Relaxed structures: Sb4S2SeTe3

Sheets with different numbers of (001) layers were taken from layered Sb4S2SeTe3, stacked as in the bulk. Indices refer to the conventional cell of the ordered crystal (P1). On the hexagonal axes of the simpler crystal in which Se and Te aren't told apart, (001) is of the type {0001}. Each sheet stands free in vacuum, and its atoms and in-plane lattice relaxed.

Sb4S2SeTe3 (Cm), relaxed in rVV10 (VASP):
{"group": "Cm", "cell": {"a": 19.685, "b": 4.207, "c": 7.325, "beta": 97.21}, "sites": [["S", "2a", 0.1748, 0, 0.3818], ["S", "2a", 0.1764, 0.5, 0.8989], ["Sb", "2a", 0.1036, 0, 0.7156], ["Sb", "2a", 0.1092, 0.5, 0.1991], ["Sb", "2a", 0.3946, 0.5, 0.2947], ["Sb", "2a", 0.4072, 0, 0.8088], ["Se", "2a", 0.0098, 0, 0.9951], ["Te", "2a", 0.0057, 0.5, 0.5012], ["Te", "2a", 0.3057, 0, 0.0962], ["Te", "2a", 0.3131, 0.5, 0.6086]]}

A sheet of Sb4S2SeTe3 (Cm), 1 layer, relaxed in rVV10 (VASP):
10
Lattice="7.2138 0.007 0 0.0002 4.25 0 0 0 20.2294" pbc="T T F"
Te 1.257 2.122 6.468
Te 4.921 0.018 6.666
Sb 2.397 0.05 8.266
Sb 6.099 2.07 8.496
Se 0.02 0.074 10.412
Te 3.62 2.115 10.35
Sb 4.71 0.15 12.438
Sb 1.029 1.933 12.385
S 2.384 0.154 13.691
S 6.025 1.971 13.768

A sheet of Sb4S2SeTe3 (Cm), 1 layer, relaxed in r2SCAN+D3(BJ) (our DFT code):
10
Lattice="7.0682 -0.0053 0 -0.007 4.2249 0 0 0 20.2294" pbc="T T F"
Te 1.274 2.087 6.543
Te 4.864 0.012 6.767
Sb 2.379 0.052 8.284
Sb 5.998 2.014 8.556
Te 3.54 2.088 10.327
Se 0.015 0.1 10.412
Sb 0.938 1.869 12.32
Sb 4.544 0.207 12.378
S 2.335 0.257 13.636
S 5.902 1.854 13.718

A sheet of Sb4S2SeTe3 (Cm), 2 layers, relaxed in rVV10 (VASP):
20
Lattice="7.2399 0.0118 0 0.003 4.2502 0 0 0 30.0093" pbc="T T F"
Te 1.284 2.152 6.439
Te 4.958 0.04 6.63
Sb 2.431 0.056 8.233
Sb 6.152 2.106 8.449
Te 3.669 2.147 10.313
Se 0.053 0.074 10.377
Sb 1.116 1.984 12.327
Sb 4.806 0.111 12.364
S 2.431 0.108 13.641
S 6.074 2.069 13.699
Te 7.225 4.25 16.312
Te 3.652 2.141 16.479
Sb 1.128 2.17 18.104
Sb 4.837 4.183 18.313
Se 5.988 2.207 20.233
Te 2.368 4.23 20.185
Sb 7.001 4.055 22.205
Sb 3.454 2.27 22.272
S 1.127 2.278 23.513
S 4.787 4.083 23.593

A sheet of Sb4S2SeTe3 (Cm), 2 layers, relaxed in r2SCAN+D3(BJ) (our DFT code):
20
Lattice="7.0774 0.0021 0 -0.0027 4.2169 0 0 0 30.0093" pbc="T T F"
Te 1.299 2.137 6.475
Te 4.89 0.059 6.696
Sb 2.405 0.096 8.219
Sb 6.032 2.068 8.482
Se 0.047 0.133 10.344
Te 3.576 2.138 10.257
Sb 1.002 1.915 12.24
Sb 4.608 0.231 12.287
S 2.374 0.248 13.545
S 5.929 1.955 13.61
Te 0.027 4.152 16.417
Te 3.621 2.105 16.615
Sb 1.142 2.131 18.153
Sb 4.761 4.091 18.409
Te 2.306 4.158 20.191
Se 5.852 2.179 20.263
Sb 3.311 2.281 22.24
Sb 6.779 3.942 22.174
S 1.1 2.33 23.492
S 4.674 3.928 23.573
